Relaxed structures: Mn2SnS4

Shear strain was applied to Mn2SnS4 between [010] and [100]. The strain is the decrease of the right angle between them, in hundredths of a radian. Only the atoms relaxed in the strained cells.

Mn2SnS4 (Cmmm), spin-polarized, relaxed in HSE06 (our DFT code):
{"group": "Cmmm", "cell": {"a": 7.432, "b": 10.494, "c": 3.671}, "sites": [["Mn", "4e", 0.25, 0.25, 0], ["S", "4g", 0.2394, 0.5, 0], ["S", "4j", 0, 0.2582, 0.5], ["Sn", "2c", 0, 0.5, 0.5]]}

Mn2SnS4 (Cmmm), spin-polarized, relaxed in LDA (CP2K):
{"group": "Cmmm", "cell": {"a": 7.025, "b": 10.086, "c": 3.57}, "sites": [["Mn", "4e", 0.25, 0.25, 0], ["S", "4g", 0.2438, 0, 0], ["S", "4j", 0, 0.2499, 0.5], ["Sn", "2c", 0, 0.5, 0.5]]}

Mn2SnS4 (Cmmm), +0.75% shear strain between [010] and [100], spin-polarized, relaxed in HSE06 (our DFT code):
{"group": "P2/m", "cell": {"a": 6.406, "b": 3.671, "c": 6.452, "beta": 109.38}, "sites": [["Mn", "1c", 0, 0, 0.5], ["Mn", "1d", 0.5, 0, 0], ["S", "2m", 0.2601, 0, 0.2611], ["S", "2n", 0.2582, 0.5, 0.7418], ["Sn", "1h", 0.5, 0.5, 0.5]]}

Mn2SnS4 (Cmmm), +0.75% shear strain between [010] and [100], spin-polarized, relaxed in PBEsol (our DFT code):
{"group": "P2/m", "cell": {"a": 6.206, "b": 3.608, "c": 6.25, "beta": 110.09}, "sites": [["Mn", "1c", 0, 0, 0.5], ["Mn", "1d", 0.5, 0, 0], ["S", "2m", 0.2463, 0, 0.2472], ["S", "2n", 0.2508, 0.5, 0.749], ["Sn", "1h", 0.5, 0.5, 0.5]]}

Mn2SnS4 (Cmmm), +0.75% shear strain between [010] and [100], spin-polarized, relaxed in r2SCAN (our DFT code):
{"group": "P2/m", "cell": {"a": 6.362, "b": 3.666, "c": 6.407, "beta": 109.6}, "sites": [["Mn", "1c", 0, 0, 0.5], ["Mn", "1d", 0.5, 0, 0], ["S", "2m", 0.2559, 0, 0.2568], ["S", "2n", 0.2559, 0.5, 0.744], ["Sn", "1h", 0.5, 0.5, 0.5]]}

Mn2SnS4 (Cmmm), +0.75% shear strain between [010] and [100], spin-polarized, relaxed in LDA (CP2K):
{"group": "P2/m", "cell": {"a": 6.124, "b": 3.57, "c": 6.167, "beta": 110.29}, "sites": [["Mn", "1c", 0, 0, 0.5], ["Mn", "1d", 0.5, 0, 0], ["S", "2m", 0.2435, 0, 0.2442], ["S", "2n", 0.2497, 0.5, 0.75], ["Sn", "1h", 0.5, 0.5, 0.5]]}

Mn2SnS4 (Cmmm), +1.5% shear strain between [010] and [100], spin-polarized, relaxed in HSE06 (our DFT code):
{"group": "P2/m", "cell": {"a": 6.384, "b": 3.671, "c": 6.475, "beta": 109.38}, "sites": [["Mn", "1c", 0, 0, 0.5], ["Mn", "1d", 0.5, 0, 0], ["S", "2m", 0.2596, 0, 0.2616], ["S", "2n", 0.2582, 0.5, 0.7418], ["Sn", "1h", 0.5, 0.5, 0.5]]}

Mn2SnS4 (Cmmm), +1.5% shear strain between [010] and [100], spin-polarized, relaxed in PBEsol (our DFT code):
{"group": "P2/m", "cell": {"a": 6.184, "b": 3.608, "c": 6.272, "beta": 110.09}, "sites": [["Mn", "1c", 0, 0, 0.5], ["Mn", "1d", 0.5, 0, 0], ["S", "2m", 0.2459, 0, 0.2476], ["S", "2n", 0.2507, 0.5, 0.7489], ["Sn", "1h", 0.5, 0.5, 0.5]]}

Mn2SnS4 (Cmmm), +1.5% shear strain between [010] and [100], spin-polarized, relaxed in r2SCAN (our DFT code):
{"group": "P2/m", "cell": {"a": 6.34, "b": 3.666, "c": 6.43, "beta": 109.6}, "sites": [["Mn", "1c", 0, 0, 0.5], ["Mn", "1d", 0.5, 0, 0], ["S", "2m", 0.2554, 0, 0.2573], ["S", "2n", 0.2559, 0.5, 0.744], ["Sn", "1h", 0.5, 0.5, 0.5]]}

Mn2SnS4 (Cmmm), +1.5% shear strain between [010] and [100], spin-polarized, relaxed in LDA (CP2K):
{"group": "P2/m", "cell": {"a": 6.103, "b": 3.57, "c": 6.189, "beta": 110.29}, "sites": [["Mn", "1c", 0, 0, 0.5], ["Mn", "1d", 0.5, 0, 0], ["S", "2m", 0.2431, 0, 0.2446], ["S", "2n", 0.2496, 0.5, 0.7499], ["Sn", "1h", 0.5, 0.5, 0.5]]}

Mn2SnS4 (Cmmm), +2.25% shear strain between [010] and [100], spin-polarized, relaxed in HSE06 (our DFT code):
{"group": "P2/m", "cell": {"a": 6.361, "b": 3.671, "c": 6.497, "beta": 109.38}, "sites": [["Mn", "1c", 0, 0, 0.5], ["Mn", "1d", 0.5, 0, 0], ["S", "2m", 0.259, 0, 0.2621], ["S", "2n", 0.2583, 0.5, 0.7418], ["Sn", "1h", 0.5, 0.5, 0.5]]}

Mn2SnS4 (Cmmm), +2.25% shear strain between [010] and [100], spin-polarized, relaxed in PBEsol (our DFT code):
{"group": "P2/m", "cell": {"a": 6.162, "b": 3.608, "c": 6.294, "beta": 110.1}, "sites": [["Mn", "1c", 0, 0, 0.5], ["Mn", "1d", 0.5, 0, 0], ["S", "2m", 0.2455, 0, 0.248], ["S", "2n", 0.2506, 0.5, 0.7488], ["Sn", "1h", 0.5, 0.5, 0.5]]}

Mn2SnS4 (Cmmm), +2.25% shear strain between [010] and [100], spin-polarized, relaxed in r2SCAN (our DFT code):
{"group": "P2/m", "cell": {"a": 6.317, "b": 3.666, "c": 6.453, "beta": 109.6}, "sites": [["Mn", "1c", 0, 0, 0.5], ["Mn", "1d", 0.5, 0, 0], ["S", "2m", 0.2549, 0, 0.2578], ["S", "2n", 0.2559, 0.5, 0.744], ["Sn", "1h", 0.5, 0.5, 0.5]]}

Mn2SnS4 (Cmmm), +2.25% shear strain between [010] and [100], spin-polarized, relaxed in LDA (CP2K):
{"group": "P2/m", "cell": {"a": 6.081, "b": 3.57, "c": 6.211, "beta": 110.3}, "sites": [["Mn", "1c", 0, 0, 0.5], ["Mn", "1d", 0.5, 0, 0], ["S", "2m", 0.2428, 0, 0.2449], ["S", "2n", 0.2495, 0.5, 0.7497], ["Sn", "1h", 0.5, 0.5, 0.5]]}
